Relaxed structures: Fe2Ni3Cu

Films of Fe2Ni3Cu with (110) faces were cut to different thicknesses. Each has the bulk's composition, and bare surfaces. The in-plane lattice was held at the bulk's, and all atoms relaxed.

Fe2Ni3Cu (P4/mmm), spin-polarized, relaxed in r2SCAN:
{"group": "P4/mmm", "cell": {"a": 2.515, "c": 10.517}, "sites": [["Cu", "1b", 0, 0, 0.5], ["Fe", "2g", 0, 0, 0.1676], ["Ni", "1c", 0.5, 0.5, 0], ["Ni", "2h", 0.5, 0.5, 0.3332]]}

The (110) surface of Fe2Ni3Cu (P4/mmm), 3.5 Å film, spin-polarized, relaxed in r2SCAN:
12
Lattice="10.5172 0 0 0 3.5567 0 0 0 14.7536" pbc="T T F"
Fe 1.642 1.778 6.343
Fe 8.875 1.778 6.343
Ni 0 0 6.576
Ni 3.35 0 6.628
Ni 7.168 0 6.628
Cu 5.259 1.778 6.551
Ni 3.35 1.778 8.126
Ni 7.168 1.778 8.126
Cu 5.259 0 8.203
Ni 0 1.778 8.177
Fe 1.642 0 8.411
Fe 8.875 0 8.411

The (110) surface of Fe2Ni3Cu (P4/mmm), 3.5 Å film, spin-polarized, relaxed in PBEsol:
12
Lattice="10.4972 0 0 0 3.5085 0 0 0 14.7536" pbc="T T F"
Fe 1.741 1.754 6.503
Cu 5.249 1.754 6.511
Fe 8.756 1.754 6.503
Ni 0 0 6.578
Ni 3.449 0 6.582
Ni 7.049 0 6.582
Cu 5.249 0 8.243
Ni 0 1.754 8.176
Ni 3.449 1.754 8.171
Ni 7.049 1.754 8.171
Fe 1.741 0 8.251
Fe 8.756 0 8.251

The (110) surface of Fe2Ni3Cu (P4/mmm), 5.3 Å film, spin-polarized, relaxed in r2SCAN:
18
Lattice="10.5172 0 0 0 3.5567 0 0 0 16.5072" pbc="T T F"
Ni 0 0 6.53
Fe 1.794 1.778 6.484
Cu 5.259 1.778 6.484
Fe 8.723 1.778 6.484
Ni 3.484 0 6.558
Ni 7.033 0 6.558
Fe 1.733 0 8.254
Cu 5.259 0 8.254
Fe 8.784 0 8.254
Ni 0 1.778 8.254
Ni 3.49 1.778 8.254
Ni 7.027 1.778 8.254
Ni 3.484 0 9.949
Ni 7.033 0 9.949
Ni 0 0 9.978
Fe 1.794 1.778 10.023
Cu 5.259 1.778 10.023
Fe 8.723 1.778 10.023

The (110) surface of Fe2Ni3Cu (P4/mmm), 5.3 Å film, spin-polarized, relaxed in PBEsol:
18
Lattice="10.4972 0 0 0 3.5085 0 0 0 16.5072" pbc="T T F"
Ni 0 0 6.548
Fe 1.774 1.754 6.522
Cu 5.249 1.754 6.483
Fe 8.723 1.754 6.522
Ni 3.459 0 6.555
Ni 7.038 0 6.555
Fe 1.735 0 8.254
Cu 5.249 0 8.254
Fe 8.762 0 8.254
Ni 0 1.754 8.254
Ni 3.477 1.754 8.254
Ni 7.02 1.754 8.254
Ni 0 0 9.959
Ni 3.459 0 9.953
Ni 7.038 0 9.953
Fe 1.774 1.754 9.985
Cu 5.249 1.754 10.024
Fe 8.723 1.754 9.985

The (110) surface of Fe2Ni3Cu (P4/mmm), 7.0 Å film, spin-polarized, relaxed in r2SCAN:
24
Lattice="10.5172 0 0 0 3.5567 0 0 0 18.2609" pbc="T T F"
Fe 1.695 1.778 6.363
Fe 8.822 1.778 6.363
Ni 0 0 6.542
Cu 5.259 1.778 6.493
Ni 3.453 0 6.556
Ni 7.065 0 6.556
Fe 1.746 0 8.239
Cu 5.259 0 8.243
Fe 8.771 0 8.239
Ni 0 1.778 8.233
Ni 3.47 1.778 8.218
Ni 7.047 1.778 8.218
Ni 0 0 10.028
Ni 3.47 0 10.043
Ni 7.047 0 10.043
Fe 1.746 1.778 10.022
Cu 5.259 1.778 10.017
Fe 8.771 1.778 10.022
Ni 0 1.778 11.719
Ni 3.453 1.778 11.705
Ni 7.065 1.778 11.705
Cu 5.259 0 11.768
Fe 1.695 0 11.898
Fe 8.822 0 11.898

The (110) surface of Fe2Ni3Cu (P4/mmm), 7.0 Å film, spin-polarized, relaxed in PBEsol:
24
Lattice="10.4972 0 0 0 3.5085 0 0 0 18.2609" pbc="T T F"
Fe 1.755 1.754 6.528
Cu 5.249 1.754 6.489
Fe 8.742 1.754 6.528
Ni 0 0 6.576
Ni 3.459 0 6.565
Ni 7.038 0 6.565
Cu 5.249 0 8.239
Ni 3.477 1.754 8.245
Ni 7.02 1.754 8.245
Fe 1.748 0 8.258
Fe 8.75 0 8.258
Ni 0 1.754 8.258
Ni 0 0 10.003
Ni 3.477 0 10.016
Ni 7.02 0 10.016
Fe 1.748 1.754 10.003
Cu 5.249 1.754 10.022
Fe 8.75 1.754 10.003
Fe 1.755 0 11.732
Fe 8.742 0 11.732
Ni 0 1.754 11.685
Ni 3.459 1.754 11.696
Ni 7.038 1.754 11.696
Cu 5.249 0 11.772
